Relaxed structures: Ga3Al3As3Bi2Sb

In Ga3Al3As3Bi2Sb, every Ga atom was replaced by B or In. Each began in the structure of Ga3Al3As3Bi2Sb, and the atoms and the lattice relaxed within its symmetry.

In3Al3As3Bi2Sb (Cm), held on the lattice of Ga3Al3As3Bi2Sb, relaxed in PBE (VASP):
{"group": "Cm", "cell": {"a": 7.394, "b": 12.807, "c": 7.439, "beta": 109.33}, "sites": [["Al", "2a", 0.1602, 0.5, 0.9818], ["Al", "4b", 0.1579, 0.1667, 0.9731], ["As", "2a", 0.2986, 0, 0.895], ["As", "4b", 0.2985, 0.3342, 0.8959], ["Bi", "4b", 0.2832, 0.1682, 0.3521], ["In", "2a", 0.1721, 0, 0.5247], ["In", "4b", 0.1768, 0.3376, 0.5264], ["Sb", "2a", 0.2862, 0.5, 0.3536]]}
